Relaxed structures: YTaO4

In YTaO4, a fraction x of the Ta atoms was replaced by Nb. Every composition used one cell of 12 atoms with 2 of these sites, and the atoms and the lattice relaxed.

Y2TaNbO8 (C2), relaxed in r2SCAN+D3(BJ)-ATM:
{"group": "C2", "cell": {"a": 7.013, "b": 10.941, "c": 5.065, "beta": 131.13}, "sites": [["Nb", "2a", 0, 0.8942, 0], ["O", "4c", 0.1589, 0.2107, 0.4126], ["O", "4c", 0.1589, 0.7898, 0.9104], ["O", "4c", 0.241, 0.9688, 0.4563], ["O", "4c", 0.2478, 0.0321, 0.9602], ["Ta", "2b", 0, 0.1032, 0.5], ["Y", "2a", 0, 0.3699, 0], ["Y", "2b", 0, 0.6299, 0.5]]}
